Tetragonal YIrP2 from first principles

YIrP2 was derived from YNiP2 (I-4m2) by replacing Ni by Ir.

PBEsol: plane-wave DFT (our DFT code), gave the structure
HSE06: hybrid DFT (our DFT code), relaxed for itself
PET-OMat-S: machine-learned potential, relaxed for itself
r2SCAN: meta-GGA DFT (VASP), relaxed for itself

Computing times, on virtual CPUs of a shared AMD EPYC server
Method | k-points | One run
PBEsol (our DFT code) | 10×10×10 | 31 s on 1 CPU
TM (VASP) | 10×10×10 | not given
r2SCAN (VASP) | 10×10×10 | not given
HSE06 (our DFT code) | 8×8×8 | 98 s on 2 CPUs
RPA@r2SCAN (VASP) | n/a | not given
PET-OMat-S | n/a | under 1 s on 1 CPU
One run is the wall time to compute the 4-atom cell from scratch, at fixed geometry with those k-points, plus any analysis of its bands, orbitals and charges, which differs between methods. The RPA's time for a cell covers about twenty starts of its program, on the primitive cell and several k-meshes, which count as one run.

The formation energy's elemental references include orthorhombic P. The Fermi velocity is from interpolated bands, which at times puts it 10 to 20% too low. HSE06 tends to make a metal's bands too wide and its moments too large, so a GGA is often nearer to measurement. The density of states is a broadened average over interpolated bands, and can be 20% or more from the value at the Fermi level itself.

The crystal is tetragonal (I-4m2). Its primitive cell in extended XYZ format, in Å:
4
Lattice="0 -3.8332 0 -3.8332 0 0 1.9166 -1.9166 -4.8269" pbc="T T T"
P -1.917 -1.917 -1.151
P 0 -3.833 -3.676
Ir 0 -1.917 -2.413
Y 0 0 0

Property | PBEsol | HSE06 | PET-OMat-S | r2SCAN
Formation energy (eV/atom) | −1.062 | −1.131 | −1.007 | −1.131
Volume per atom (Å³) | 17.73 | 17.89 | 18.44 | 18.14
Bulk modulus (GPa) | 146 | 149 | 131 | n/a
Density of states at E_F (states/eV per atom) | 0.45 | 0.33 | n/a | 0.44
Shear modulus (GPa) | 67 | 70 | 56 | n/a
Debye temperature from elasticity (K) | 369 | 377 | 341 | n/a
Highest phonon at Γ (cm⁻¹) | 386 | 389 | 361 | 373
Mean Fermi velocity (10⁵ m/s) | 4.5 | 6.1 | n/a | 4.7

It has no band gap in PBEsol, and the states at the Fermi level are mainly Ir d and Y d. It has none in HSE06 either.

At 0 K, PBEsol finds no imaginary vibration at the zone centre. The RPA's numerical error is about 5 meV per atom in a crystal with a clear gap and 15 in one without, or at times three times that, so it doesn't resolve smaller differences. In RPA@r2SCAN (VASP), at the PBEsol geometry and so with some strain energy, this crystal's formation energy from the elements is −0.998 eV/atom.